Orthorhombic Hf3MoZr2C2N4 from first principles

Hf3MoZr2C2N4 was built from Hf2ZrCN2 (I4/mmm; itself made from HfN by substitution) by replacing 25% of the Hf by Mo in an ordered pattern.

Method
The DFT code relaxed the cell in r2SCAN, with the DFT code's soft PAW datasets, plane waves to 500 eV, Gaussian smearing of 0.1 eV. A copy was also relaxed with the hybrid HSE06 and PBEsol.

Computing times, on virtual CPUs of a shared AMD EPYC server
Method | k-points | One run
r2SCAN | 7×7×7 | 2.2 min on 2 CPUs
PBEsol | 7×7×7 | 2.4 min on 1 CPU
HSE06 | 7×7×7 | 91 s on 16 CPUs
One run is the wall time to compute the 12-atom cell from scratch, at fixed geometry with those k-points, plus any analysis of its bands, orbitals and charges, which differs between methods.

r2SCAN tends to overstate a metal's moments. The formation energy's elemental references include diamond-cubic C. HSE06 tends to make a metal's bands too wide and its moments too large, so a GGA is often nearer to measurement. Bulk Hf3MoZr2C2N4 was computed with parallel spins. At its relaxed geometry under PBEsol, one antiparallel start ends within 15 meV per magnetic atom, so the true order is left open. That test may not hold for r2SCAN, which finds much larger moments.

Structure
The crystal is orthorhombic (Amm2). Its primitive cell in extended XYZ format, in Å:
12
Lattice="3.2233 3.2233 0 3.2244 -3.2244 0 -1.6116 -1.6116 -6.8594" pbc="T T T"
C 0 0 -6.811
C 1.612 -1.612 -0.016
N 3.224 -0.001 -2.358
N 0 0 -2.364
N 1.612 1.612 -4.526
N 1.612 -1.612 -4.526
Zr 0 0 -0.061
Zr 3.224 -0.001 -0.054
Mo 1.612 1.612 -2.117
Hf 1.612 -1.612 -2.274
Hf 3.224 -0.001 -4.579
Hf 0 0 -4.61

Properties
Method | Formation energy (eV/atom) | Spin moment per atom (μB) | Volume per atom (Å³) | Bulk modulus (GPa)
r2SCAN | −1.409 | 0.11 | 11.88 | n/a
HSE06 | −1.326 | 0.12 | 11.78 | n/a
PBEsol | −1.353 | 0.04 | 11.59 | 271

It has no band gap in r2SCAN, and the states at the Fermi level are mainly Hf d, Mo d and Zr d. It has none in HSE06 either.

Stability
At 0 K, r2SCAN finds no imaginary vibration at the zone centre.